Monoclinic ScTaO4 from first principles

ScTaO4 was built from YTaO4 (P21/c; itself made from LaTaO4 by substitution) by replacing Y by Sc.

Method
PBE: plane-wave DFT (VASP), gave the structure
SevenNet-0: machine-learned potential, relaxed for itself
r2SCAN+rVV10: meta-GGA DFT (VASP), at the PBE geometry

Computing times, on virtual CPUs of a shared server
Method | k-points | One run
PBE (VASP) | 3×4×3 | 5.3 min on 2 CPUs
r2SCAN+rVV10 (VASP) | 3×4×3 | 8.1 min on 4 CPUs
SevenNet-0 | n/a | under 1 s on 1 CPU
One run is the wall time to compute the 24-atom cell from scratch, at fixed geometry with those k-points, plus any analysis of its bands, orbitals and charges, which differs between methods.

Structure
{"space_group": "P21/c (No. 14)", "abc_angstrom": [7.451, 5.194, 7.57], "angles": [90, 100.37, 90], "sites": [["O", "4e", 0.3005, 0.063, 0.411], ["O", "4e", 0.5915, 0.0822, 0.1941], ["O", "4e", 0.1858, 0.9008, 0.0718], ["O", "4e", 0.0693, 0.4187, 0.2001], ["Sc", "4e", 0.3366, 0.25, 0.1609], ["Ta", "4e", 0.8273, 0.246, 0.1616]]}

Sc has 6 O at 2.06 to 2.24 Å; Ta has 6 O at 1.91 to 2.19 Å.

Stability
At 0 K, SevenNet-0 finds no imaginary vibration in a supercell of 48 atoms.

Properties
Property | PBE | SevenNet-0 | r2SCAN+rVV10
Band gap (eV) | 3.70 | n/a | 4.14
Formation energy (eV/atom) | −3.190 | −3.229 | n/a
Volume per atom (Å³) | 12.01 | 12.02 | n/a
Bulk modulus (GPa) | n/a | 166 | n/a
Harmonic-mean electron mass (m_e) | 1.401 | n/a | 1.422
Harmonic-mean hole mass (m_e) | 1.39 | n/a | 1.41

In PBE the gap is direct; the valence edge is mainly O p; the conduction edge is mainly Ta d. Local-orbital PBE in the program SIESTA disagrees on the harmonic-mean hole mass, giving 1.91 m_e.